Relaxed structures: Fe

In pure Fe, one Fe atom in 32 was replaced by Mn, Co or Mo. All runs used one cell of 32 atoms, in which the atoms and the lattice relaxed.

Fe (I4/mmm), spin-polarized, relaxed in PBE:
{"group": "I4/mmm", "cell": {"a": 2.421, "c": 3.681}, "sites": [["Fe", "2a", 0, 0, 0]]}

Fe (I4/mmm), spin-polarized, relaxed in r2SCAN:
{"group": "I4/mmm", "cell": {"a": 2.412, "c": 3.914}, "sites": [["Fe", "2a", 0, 0, 0]]}

Co substituting for Fe in Fe (I4/mmm), 1 in 32, spin-polarized, relaxed in PBE:
{"group": "I4/mmm", "cell": {"a": 9.696, "c": 7.33}, "sites": [["Co", "2a", 0, 0, 0], ["Fe", "2b", 0, 0, 0.5], ["Fe", "4c", 0, 0.5, 0], ["Fe", "8h", 0.2494, 0.2494, 0.5], ["Fe", "8i", 0, 0.2515, 0], ["Fe", "8j", 0, 0.2504, 0.5], ["Fe", "16k", 0.1248, 0.3752, 0.25], ["Fe", "16m", 0.1248, 0.1248, 0.2495]]}
